Relaxed structures: LaCo5

Biaxial strain was applied to LaCo5 in the (11-20) plane. Positive strain is tensile. The atoms and the rest of the lattice relaxed, so that the only stress is the imposed one.

LaCo5 (P6/mmm), spin-polarized, unstable to distortion according to a learned potential, relaxed in PBEsol (VASP):
{"group": "P6/mmm", "cell": {"a": 4.927, "c": 3.925}, "sites": [["Co", "2c", "1/3", "2/3", 0], ["Co", "3g", 0, 0.5, 0.5], ["La", "1a", 0, 0, 0]]}

LaCo5 (P6/mmm), -1.2% biaxial strain in the (11-20) plane, spin-polarized, relaxed in PBEsol (VASP):
{"group": "Cmmm", "cell": {"a": 5.01, "b": 8.431, "c": 3.878}, "sites": [["Co", "2c", 0, 0.5, 0.5], ["Co", "4f", 0.25, 0.25, 0.5], ["Co", "4i", 0, 0.3368, 0], ["La", "2a", 0, 0, 0]]}

LaCo5 (P6/mmm), +1.2% biaxial strain in the (11-20) plane, spin-polarized, relaxed in PBEsol (VASP):
{"group": "Cmmm", "cell": {"a": 4.848, "b": 8.636, "c": 3.972}, "sites": [["Co", "2c", 0, 0.5, 0.5], ["Co", "4f", 0.25, 0.25, 0.5], ["Co", "4i", 0, 0.3254, 0], ["La", "2a", 0, 0, 0]]}

LaCo5 (P6/mmm), +2.4% biaxial strain in the (11-20) plane, spin-polarized, relaxed in PBEsol (VASP):
{"group": "Cmmm", "cell": {"a": 4.781, "b": 8.738, "c": 4.019}, "sites": [["Co", "2c", 0, 0.5, 0.5], ["Co", "4f", 0.25, 0.25, 0.5], ["Co", "4i", 0, 0.3199, 0], ["La", "2a", 0, 0, 0]]}

LaCo5 (P6/mmm), +2.4% biaxial strain in the (11-20) plane, other dimensions held, spin-polarized, relaxed in PBEsol (VASP):
{"group": "Cmmm", "cell": {"a": 4.927, "b": 8.738, "c": 4.019}, "sites": [["Co", "2c", 0, 0.5, 0.5], ["Co", "4f", 0.25, 0.25, 0.5], ["Co", "4i", 0, 0.3217, 0], ["La", "2a", 0, 0, 0]]}
